Crystal record: SnZn3S4 (P-43m)

SnZn3S4 was derived from MgHg3S4 (P-43m) by replacing Mg by Sn, then replacing Hg by Zn.

The geometry is from r2SCAN (our DFT code, 500 eV cutoff) under symmetry constraints. Single-point runs followed with G0W0@r2SCAN (VASP). Values from PBEsol (our DFT code) follow a separate relaxation.

Computing times, on virtual CPUs of a shared AMD EPYC server
Method | k-points | One run
r2SCAN (our DFT code) | 6×6×6 | 36 s on 1 CPU
r2SCAN (GPAW) | 6×6×6 | not given
PBEsol (our DFT code) | 6×6×6 | 21 s on 1 CPU
r2SCAN+rVV10 (VASP) | 6×6×6 | not given
HSE06 (our DFT code) | 6×6×6 | 61 s on 4 CPUs
HISS+SOC (our DFT code) | 6×6×6 | 2.5 min on 16 CPUs
G0W0@r2SCAN (VASP) | 2×2×2 | not given
evGW0@PBEsol (VASP) | 2×2×2 | not given
One run is the wall time to compute the 8-atom cell from scratch, at fixed geometry with those k-points, plus any analysis of its bands, orbitals and charges, which differs between methods.

A machine-learned potential finds that this structure, once disturbed, distorts and gains at least 15 meV per atom. The G0W0@r2SCAN gap is rough, as its basis and k-mesh aren't fully converged. The formation energy's elemental references include the S8 molecule.

The crystal is cubic (P-43m). Its primitive cell in POSCAR format:
SnZn3S4
1.0
-5.6665 0 0
0 -5.6665 0
0 0 5.6665
Sn S Zn
1 4 3
Direct
0 0 0
0.2768 0.2768 0.2768
0.2768 0.7232 0.7232
0.7232 0.7232 0.2768
0.7232 0.2768 0.7232
0 0.5 0.5
0.5 0 0.5
0.5 0.5 0

Band gap (eV): r2SCAN gives 0.63, G0W0@r2SCAN gives 1.32, PBEsol gives 0.28
Formation energy (eV/atom): r2SCAN gives −0.664, PBEsol gives −0.552
Volume per atom (Å³): r2SCAN gives 22.74, PBEsol gives 22.26
Harmonic-mean electron mass (m_e): r2SCAN gives 0.390

In r2SCAN the gap is indirect; the valence edge is mainly S p and Sn s. The self-consistent evGW0@PBEsol in the program VASP gives a band gap of 1.24 eV. The hybrid HISS+SOC in our DFT code disagrees on the harmonic-mean electron mass, giving 0.634 m_e. r2SCAN+SOC in our DFT code has no result, as its electronic state failed the program's own checks.

At 0 K, PBEsol finds it unstable against strain.